Monoclinic VNi5 from first principles

The starting structure is a calculated one from the Alexandria database (agm003299101).

r2SCAN: meta-GGA DFT (VASP), gave the structure
PBEsol: plane-wave DFT (VASP), relaxed for itself
SevenNet-0: machine-learned potential, relaxed for itself

Computing times, on virtual CPUs of a shared Intel Xeon server
Method | k-points | One run
r2SCAN (VASP) | 13×13×9 | not given
r2SCAN (GPAW) | 13×13×9 | 20 min on 8 CPUs
PBEsol (VASP) | 13×13×9 | not given
MS1 (VASP) | 13×13×9 | not given
SevenNet-0 | n/a | under 1 s on 1 CPU
PBEsol+DMFT (w2dynamics) | 12×12×8 | not given
One run is the wall time to compute the 6-atom cell from scratch, at fixed geometry with those k-points, plus any analysis of its bands, orbitals and charges, which differs between methods. DMFT's k-points and times are for primitive cells, which can have fewer atoms, and one run covers its bands and all the iterations of its loop.

The properties listed below are for a state with no moment on Ni. The density of states is a broadened average over interpolated bands, and can be 20% or more from the value at the Fermi level itself.

Method | Formation energy (eV/atom) | Volume per atom (Å³) | Bulk modulus (GPa) | Density of states within 0.4 eV of E_F (states/eV per atom)
r2SCAN | −0.131 | 10.72 | n/a | 1.07
PBEsol | −0.183 | 10.61 | n/a | 1.12
SevenNet-0 | −0.182 | 10.94 | 184 | n/a

It has no band gap in r2SCAN, and the states at the Fermi level are mainly Ni d. Dynamical mean-field theory (PBEsol+DMFT in w2dynamics; U = 8.5 eV and J = 0.93 eV on Ni d; U = 4.9 eV and J = 0.64 eV on V d) describes the paramagnet at 600 K. Such results depend on U and J. The paramagnet is a Fermi liquid. It has a mass enhancement of 1.6 and no large unscreened d moment.

At 0 K, SevenNet-0 finds no imaginary vibration in a supercell of 48 atoms.

The crystal is monoclinic (C2/m). Its primitive cell in fractional coordinates:
a, b, c = 4.31, 4.31, 4.986 Å; α, β, γ = 107.33°, 107.33°, 47.27°
V 0 0 0
Ni 0 0 0.5
Ni 0.3353 0.3353 0.1699
Ni 0.6647 0.6647 0.8301
Ni 0.3355 0.3355 0.6695
Ni 0.6645 0.6645 0.3305